Relaxed structures: Mo2SeTe3

A uniaxial stress strained Mo2SeTe3 along [0001]. Positive strain is tensile. The atoms and the rest of the lattice relaxed, so that the only stress is the imposed one.

Mo2SeTe3 (P3m1), -1% uniaxial strain along [0001], relaxed in rev-vdW-DF2 (VASP):
{"group": "P3m1", "cell": {"a": 3.478, "c": 13.655}, "sites": [["Mo", "1b", "1/3", "2/3", 0.2455], ["Mo", "1c", "2/3", "1/3", 0.7607], ["Se", "1b", "1/3", "2/3", 0.8779], ["Te", "1b", "1/3", "2/3", 0.6252], ["Te", "1c", "2/3", "1/3", 0.111], ["Te", "1c", "2/3", "1/3", 0.3797]]}

Mo2SeTe3 (P3m1), -2% uniaxial strain along [0001], relaxed in rev-vdW-DF2 (VASP):
{"group": "P3m1", "cell": {"a": 3.482, "c": 13.517}, "sites": [["Mo", "1b", "1/3", "2/3", 0.2455], ["Mo", "1c", "2/3", "1/3", 0.7607], ["Se", "1b", "1/3", "2/3", 0.8789], ["Te", "1b", "1/3", "2/3", 0.6241], ["Te", "1c", "2/3", "1/3", 0.1099], ["Te", "1c", "2/3", "1/3", 0.3808]]}

Mo2SeTe3 (P3m1), -3% uniaxial strain along [0001], relaxed in rev-vdW-DF2 (VASP):
{"group": "P3m1", "cell": {"a": 3.485, "c": 13.379}, "sites": [["Mo", "1b", "1/3", "2/3", 0.2456], ["Mo", "1c", "2/3", "1/3", 0.7607], ["Se", "1b", "1/3", "2/3", 0.8799], ["Te", "1b", "1/3", "2/3", 0.623], ["Te", "1c", "2/3", "1/3", 0.1089], ["Te", "1c", "2/3", "1/3", 0.382]]}

Mo2SeTe3 (P3m1), -3% uniaxial strain along [0001], other dimensions held, relaxed in rev-vdW-DF2 (VASP):
{"group": "P3m1", "cell": {"a": 3.476, "c": 13.379}, "sites": [["Mo", "1b", "1/3", "2/3", 0.2455], ["Mo", "1c", "2/3", "1/3", 0.7607], ["Se", "1b", "1/3", "2/3", 0.8801], ["Te", "1b", "1/3", "2/3", 0.6229], ["Te", "1c", "2/3", "1/3", 0.1086], ["Te", "1c", "2/3", "1/3", 0.3821]]}
